Relaxed structures: SnSi3

Films of SnSi3 were cut with (001) or (100) faces. Hydrogen caps every broken bond. The in-plane lattice was held at the bulk's, and all atoms relaxed.

SnSi3 (Pmma), relaxed in revPBE (SIESTA):
{"group": "Pmma", "cell": {"a": 4.038, "b": 8.269, "c": 5.808}, "sites": [["Si", "2f", 0.25, 0.5, 0.6163], ["Si", "4k", 0.25, 0.2798, 0.8849], ["Sn", "2e", 0.25, 0, 0.6673]]}

The (001) surface of SnSi3 (Pmma), 11.4 Å film, hydrogen-capped, relaxed in PBEsol (GPAW):
24
Lattice="3.9561 0 0 0 8.1276 0 0 0 24.9371" pbc="T T F"
H 2.273 0 6.492
H 3.661 0 6.492
H 2.169 4.064 6.615
H 3.766 4.064 6.615
Si 0.989 4.064 7.528
Sn 0.989 0 7.615
Si 0.989 2.211 8.959
Si 0.989 5.917 8.959
Si 2.967 2.243 10.282
Si 2.967 5.884 10.282
Sn 2.967 0 11.524
Si 2.967 4.064 11.798
Si 0.989 4.064 13.139
Sn 0.989 0 13.413
Si 0.989 2.243 14.655
Si 0.989 5.884 14.655
Si 2.967 2.211 15.978
Si 2.967 5.917 15.978
Sn 2.967 0 17.322
Si 2.967 4.064 17.409
H 0.19 4.064 18.322
H 1.788 4.064 18.322
H 0.295 0 18.445
H 1.683 0 18.445

The (001) surface of SnSi3 (Pmma), 11.4 Å film, hydrogen-capped, relaxed in revPBE (SIESTA):
24
Lattice="4.0383 0 0 0 8.2693 0 0 0 24.9371" pbc="T T F"
H 2.307 0 6.373
H 3.75 0 6.373
H 2.194 4.135 6.542
H 3.863 4.135 6.542
Sn 1.01 0 7.511
Si 1.01 4.135 7.468
Si 1.01 2.25 8.906
Si 1.01 6.02 8.906
Si 3.029 2.281 10.24
Si 3.029 5.988 10.24
Sn 3.029 0 11.518
Si 3.029 4.135 11.783
Si 1.01 4.135 13.154
Sn 1.01 0 13.42
Si 1.01 2.281 14.697
Si 1.01 5.988 14.697
Si 3.029 2.25 16.031
Si 3.029 6.02 16.031
Sn 3.029 0 17.426
Si 3.029 4.135 17.469
H 0.175 4.135 18.395
H 1.844 4.135 18.395
H 0.288 0 18.564
H 1.731 0 18.564

The (100) surface of SnSi3 (Pmma), 7.9 Å film, hydrogen-capped, relaxed in revPBE (SIESTA):
24
Lattice="8.2693 0 0 0 5.808 0 0 0 21.447" pbc="T T F"
H 0 2.72 5.863
H 4.135 3.034 6.559
H 2.492 5.572 6.593
H 5.777 5.572 6.593
Sn 0 1.965 7.448
Si 2.282 0.691 7.787
Si 5.987 0.691 7.787
Si 4.135 2.187 7.826
Sn 0 3.79 9.618
Si 4.135 3.618 9.747
Si 2.258 5.134 9.739
Si 6.012 5.134 9.739
Si 2.258 0.674 11.708
Si 6.012 0.674 11.708
Si 4.135 2.19 11.7
Sn 0 2.018 11.829
Si 4.135 3.621 13.621
Si 2.282 5.117 13.66
Si 5.987 5.117 13.66
Sn 0 3.843 13.999
H 2.492 0.236 14.854
H 5.777 0.236 14.854
H 4.135 2.774 14.888
H 0 3.088 15.584
